Relaxed structures: Ti2SiGe

Films of Ti2SiGe with (010) faces were cut to different thicknesses. Each has the bulk's composition, and bare surfaces. Indices refer to the conventional cell of the ordered crystal (C2/m). The in-plane lattice was held at the bulk's, and all atoms relaxed.

Ti2SiGe (C2/m), relaxed in PBE (Quantum ESPRESSO):
{"group": "C2/m", "cell": {"a": 8.443, "b": 3.669, "c": 4.465, "beta": 116.58}, "sites": [["Ge", "2c", 0, 0, 0.5], ["Si", "2b", 0, 0.5, 0], ["Ti", "4i", 0.2457, 0, 0.2446]]}

The (010) surface of Ti2SiGe (C2/m), 3.7 Å film, relaxed in PBE (Quantum ESPRESSO):
8
Lattice="7.5815 0.0048 0 -0.41 4.4468 0 0 0 14.8353" pbc="T T F"
Ge 1.875 0.227 6.232
Ti 3.801 2.15 6.448
Ti 7.12 2.756 6.448
Si 5.665 0.229 6.717
Si 1.67 2.45 8.118
Ti 3.534 0.53 8.387
Ti -0.195 4.371 8.387
Ge 5.46 2.453 8.603

The (010) surface of Ti2SiGe (C2/m), 5.5 Å film, relaxed in PBE (Quantum ESPRESSO):
12
Lattice="7.5815 0.0048 0 -0.41 4.4468 0 0 0 16.6706" pbc="T T F"
Ge 1.875 0.227 6.364
Si 5.665 0.229 6.446
Ti -0.175 2.265 6.56
Ti 3.514 2.635 6.56
Ti 0.005 0.124 8.335
Ti 3.744 0.33 8.335
Si 1.67 2.45 8.335
Ge 5.46 2.453 8.335
Ti -0.175 2.265 10.11
Ti 3.514 2.635 10.11
Si 5.665 0.229 10.225
Ge 1.875 0.227 10.307

The (010) surface of Ti2SiGe (C2/m), 7.3 Å film, relaxed in PBE (Quantum ESPRESSO) (doubtful):
16
Lattice="7.5815 0.0048 0 -0.41 4.4468 0 0 0 18.5059" pbc="T T F"
Ge 1.875 0.227 6.381
Si 5.665 0.229 6.445
Ti -0.125 2.272 6.508
Ti 3.464 2.628 6.508
Ge 5.46 2.453 8.233
Si 1.67 2.45 8.312
Ti -0.019 0.209 8.401
Ti 3.768 0.244 8.401
Ti 3.567 2.435 10.105
Ti -0.227 2.465 10.105
Si 5.665 0.229 10.194
Ge 1.875 0.227 10.272
Ti 3.87 0.051 11.998
Ti 7.46 0.407 11.998
Si 1.67 2.45 12.061
Ge 5.46 2.453 12.124
